Magnetic moments of Na5MnF8 (C2/m)

The starting structure is that of Li5CuF8 (R-3m), with Cu replaced by Mn, and Li replaced by Na.

Method
VASP relaxed the atoms and the lattice in PBE+U, with PBE PAW potentials (F, Na_pv, Mn_pv), a 520 eV cutoff, Gaussian smearing of 0.05 eV, U = 3.9 eV on Mn d and 4×4×3 k-points along the computed cell's own vectors. r2SCAN was run once at that geometry, with no U, from the same starting spins. The spins are collinear and spin–orbit coupling is left out, so no moment has an orbital part. An atom's moment is the part within a sphere round it, so the atoms' moments needn't add up to the cell's. In a test, such moments on V to Ni lay typically 0.2 to 0.4 μB from measured ordered moments. In a test, a search of spin orders like the one below ended with antiparallel spins for three in four known antiferromagnets, and with parallel ones for seven in eight ferromagnets.

Computing times, on virtual CPUs of a shared server
Method | k-points | Work | Runs | Total CPU time
PBE+U (VASP) | 4×4×3 | 1 cell of 28 atoms, relaxed | 15 | 8.8 h
r2SCAN (VASP) | 4×4×3 | 1 cell of 28 atoms, fixed geometry | 1 | 2.1 h
A total includes any relaxation, mostly from another method's geometry, and further runs for band edges, spin states, other properties or references, whose cells and meshes can differ.

A machine-learned potential finds that the relaxed structure, once disturbed, distorts and gains about 8 meV per atom or more. The PBE+U formation energy is against the pure elements, each relaxed by the same method but with no U on Mn. It includes the fitted corrections of Wang et al. (2021) that the Materials Project uses: −0.462 eV for each F and −1.668 eV for each Mn. In a test on known compounds, such values lay typically 0.05 eV per atom from measured enthalpies, and over 0.18 in one case of ten. It doesn't show whether the crystal is stable against other compounds.

Results
Property | Method and value
Net spin moment of the 28-atom cell | PBE+U gives 0.00 μB, r2SCAN gives 0.00 μB
Formation energy | PBE+U gives −2.923 eV/atom
Volume | PBE+U gives 14.96 Å³ per atom

In PBE+U the state given has antiparallel spins that cancel, and a gap at the computed k-points. Its spins started with sizes of 5 μB on Mn. The cell was doubled to hold this order. The crystal was first relaxed from a start with parallel spins, and two other patterns of signs were then tried at that geometry. The lower lay 234 meV per atom of Mn below the first state, so it was relaxed in its turn and is the one given. The first had parallel spins, with a net moment of 8.00 μB for this cell. An order that wasn't tried may lie lower. The relaxation kept the symmetry of the atoms and their starting spins. Any distortions of under 0.02 Å were then averaged out. The crystal started in the space group R-3m and ended in C2/m. That change may belong to this one state at 0 K, and need not be seen in a sample.

Structure
The crystal is monoclinic (C2/m). Its 28-atom cell in JSON:
{"lattice_angstrom": [[3.2553, -5.6384, 0.0], [-3.2964, -1.9032, -5.5545], [6.6902, 3.8626, -5.6312]], "species": ["F", "F", "F", "F", "F", "F", "F", "F", "F", "F", "F", "F", "F", "F", "F", "F", "Na", "Na", "Na", "Na", "Na", "Na", "Na", "Na", "Na", "Na", "Mn", "Mn"], "fractional": [[0.7927, 0.7974, 0.501], [0.0, 0.5299, 0.2717], [0.2073, 0.7974, 0.501], [0.0, 0.0044, 0.7226], [0.0, 0.9956, 0.2774], [0.7927, 0.2026, 0.499], [0.0, 0.4701, 0.7283], [0.2073, 0.2026, 0.499], [0.2927, 0.2974, 0.001], [0.5, 0.0299, 0.7717], [0.7073, 0.2974, 0.001], [0.5, 0.5044, 0.2226], [0.5, 0.4956, 0.7774], [0.2927, 0.7026, 0.999], [0.5, 0.9701, 0.2283], [0.7073, 0.7026, 0.999], [0.0, 0.2739, 0.143], [0.0, 0.5, 0.5], [0.25, 0.25, 0.75], [0.0, 0.7261, 0.857], [0.75, 0.25, 0.75], [0.5, 0.7739, 0.643], [0.5, 0.0, 0.0], [0.75, 0.75, 0.25], [0.5, 0.2261, 0.357], [0.25, 0.75, 0.25], [0.0, 0.0, 0.5], [0.5, 0.5, 0.0]]}

Spin moments in μB, in the same order of atoms:
PBE+U: −0.01 0.00 −0.01 0.05 0.05 −0.01 0.00 −0.01 0.01 0.00 0.01 −0.05 −0.05 0.01 0.00 0.01 0.00 0.00 0.00 0.00 0.00 0.00 0.00 0.00 0.00 0.00 3.83 −3.83
r2SCAN: 0.00 0.00 0.00 0.06 0.06 0.00 0.00 0.00 0.00 0.00 0.00 −0.06 −0.06 0.00 0.00 0.00 0.00 0.00 0.00 0.00 0.00 0.00 0.00 0.00 0.00 0.00 3.75 −3.75